Relaxed structures: SnGe6Si

One point defect at a time was put into SnGe6Si: Sn vacancy; Ge-on-Sn antisite. The perfect cell has 32 atoms. Its lattice was held, and the atoms relaxed.

SnGe6Si (R3), relaxed in r2SCAN (VASP):
{"group": "R3", "cell": {"a": 10.064, "c": 5.917}, "sites": [["Ge", "9b", 0.0291, 0.7704, 0.2484], ["Ge", "9b", 0.0977, 0.385, 0.4158], ["Si", "3a", 0, 0, 0.2762], ["Sn", "3a", 0, 0, 0.7313]]}

SnGe6Si (R3), relaxed in PBEsol (GPAW):
{"group": "R3", "cell": {"a": 10.014, "c": 5.884}, "sites": [["Ge", "9b", 0.0251, 0.769, 0.2392], ["Ge", "9b", 0.0995, 0.383, 0.4219], ["Si", "3a", 0, 0, 0.2791], ["Sn", "3a", 0, 0, 0.7378]]}

SnGe6Si (R3), relaxed in optB88-vdW (VASP):
{"group": "R3", "cell": {"a": 10.238, "c": 6.022}, "sites": [["Ge", "9b", 0.0269, 0.7708, 0.2396], ["Ge", "9b", 0.0995, 0.3837, 0.4224], ["Si", "3a", 0, 0, 0.2801], ["Sn", "3a", 0, 0, 0.7339]]}

A neutral Sn vacancy in SnGe6Si (R3), 32-atom cell, relaxed in r2SCAN (VASP):
{"group": "R3", "cell": {"a": 10.064, "c": 23.667}, "sites": [["Ge", "9b", 0.0225, 0.2341, 0.0603], ["Ge", "9b", 0.0319, 0.2755, 0.566], ["Ge", "9b", 0.0371, 0.2794, 0.3193], ["Ge", "9b", 0.0385, 0.2858, 0.8117], ["Ge", "9b", 0.1037, 0.7025, 0.6018], ["Ge", "9b", 0.1045, 0.6967, 0.3535], ["Ge", "9b", 0.1047, 0.6992, 0.851], ["Ge", "9b", 0.1073, 0.7143, 0.0989], ["Si", "3a", 0, 0, 0.1981], ["Si", "3a", 0, 0, 0.4379], ["Si", "3a", 0, 0, 0.703], ["Si", "3a", 0, 0, 0.9359], ["Sn", "3a", 0, 0, 0.3075], ["Sn", "3a", 0, 0, 0.5485], ["Sn", "3a", 0, 0, 0.8166]]}

A neutral Sn vacancy in SnGe6Si (R3), 32-atom cell, relaxed in PBEsol (GPAW):
{"group": "R3", "cell": {"a": 10.014, "c": 23.536}, "sites": [["Ge", "9b", 0.0176, 0.2076, 0.0561], ["Ge", "9b", 0.0304, 0.2808, 0.5614], ["Ge", "9b", 0.0308, 0.2818, 0.3193], ["Ge", "9b", 0.0431, 0.2871, 0.805], ["Ge", "9b", 0.1023, 0.697, 0.3558], ["Ge", "9b", 0.1048, 0.7024, 0.6034], ["Ge", "9b", 0.1067, 0.7001, 0.8542], ["Ge", "9b", 0.1132, 0.7243, 0.1024], ["Si", "3a", 0, 0, 0.2064], ["Si", "3a", 0, 0, 0.4415], ["Si", "3a", 0, 0, 0.683], ["Si", "3a", 0, 0, 0.9322], ["Sn", "3a", 0, 0, 0.3187], ["Sn", "3a", 0, 0, 0.5638], ["Sn", "3a", 0, 0, 0.816]]}

A neutral Ge-on-Sn antisite in SnGe6Si (R3), 32-atom cell, relaxed in r2SCAN (VASP):
{"group": "R3", "cell": {"a": 10.064, "c": 23.667}, "sites": [["Ge", "3a", 0, 0, 0.0737], ["Ge", "9b", 0.0382, 0.2805, 0.3133], ["Ge", "9b", 0.0447, 0.2668, 0.0627], ["Ge", "9b", 0.0453, 0.282, 0.562], ["Ge", "9b", 0.0483, 0.2835, 0.8116], ["Ge", "9b", 0.103, 0.6953, 0.8548], ["Ge", "9b", 0.1034, 0.6971, 0.1044], ["Ge", "9b", 0.1035, 0.6969, 0.6047], ["Ge", "9b", 0.1079, 0.7016, 0.3544], ["Si", "3a", 0, 0, 0.1783], ["Si", "3a", 0, 0, 0.4317], ["Si", "3a", 0, 0, 0.6806], ["Si", "3a", 0, 0, 0.9298], ["Sn", "3a", 0, 0, 0.3188], ["Sn", "3a", 0, 0, 0.5671], ["Sn", "3a", 0, 0, 0.8165]]}

A neutral Ge-on-Sn antisite in SnGe6Si (R3), 32-atom cell, relaxed in PBEsol (GPAW):
{"group": "R3", "cell": {"a": 10.014, "c": 23.536}, "sites": [["Ge", "3a", 0, 0, 0.0719], ["Ge", "9b", 0.04, 0.2815, 0.3115], ["Ge", "9b", 0.0472, 0.2678, 0.0609], ["Ge", "9b", 0.0481, 0.4337, 0.4766], ["Ge", "9b", 0.0485, 0.2837, 0.5601], ["Ge", "9b", 0.1017, 0.6911, 0.8571], ["Ge", "9b", 0.1023, 0.6937, 0.6071], ["Ge", "9b", 0.1031, 0.6948, 0.1065], ["Ge", "9b", 0.1074, 0.6998, 0.3565], ["Si", "3a", 0, 0, 0.178], ["Si", "3a", 0, 0, 0.4315], ["Si", "3a", 0, 0, 0.6804], ["Si", "3a", 0, 0, 0.9302], ["Sn", "3a", 0, 0, 0.3176], ["Sn", "3a", 0, 0, 0.5661], ["Sn", "3a", 0, 0, 0.8158]]}

A neutral Ge-on-Sn antisite in SnGe6Si (R3), 32-atom cell, relaxed in optB88-vdW (VASP):
{"group": "R3", "cell": {"a": 10.238, "c": 24.088}, "sites": [["Ge", "3a", 0, 0, 0.073], ["Ge", "9b", 0.0402, 0.2811, 0.3114], ["Ge", "9b", 0.0471, 0.2679, 0.0608], ["Ge", "9b", 0.048, 0.2829, 0.5601], ["Ge", "9b", 0.049, 0.4335, 0.4765], ["Ge", "9b", 0.1034, 0.6931, 0.857], ["Ge", "9b", 0.104, 0.6951, 0.607], ["Ge", "9b", 0.1043, 0.6957, 0.1064], ["Ge", "9b", 0.1087, 0.7006, 0.3564], ["Si", "3a", 0, 0, 0.1779], ["Si", "3a", 0, 0, 0.431], ["Si", "3a", 0, 0, 0.68], ["Si", "3a", 0, 0, 0.9295], ["Sn", "3a", 0, 0, 0.3183], ["Sn", "3a", 0, 0, 0.5668], ["Sn", "3a", 0, 0, 0.8164]]}
